Relaxed structures: ZnBi2SnO6

In ZnBi2SnO6, every Sn atom was replaced by Si, Ti, Ge or Pb. Each began in the structure of ZnBi2SnO6, and the atoms and the lattice relaxed within its symmetry.

ZnBi2GeO6 (R3), held on the lattice of ZnBi2SnO6, relaxed in PBEsol (VASP):
{"group": "R3", "cell": {"a": 5.712, "c": 14.207}, "sites": [["Bi", "3a", 0, 0, 0.4992], ["Bi", "3a", 0, 0, 0.993], ["Ge", "3a", 0, 0, 0.2853], ["O", "9b", 0.0398, 0.4467, 0.0481], ["O", "9b", 0.105, 0.765, 0.8887], ["Zn", "3a", 0, 0, 0.7584]]}
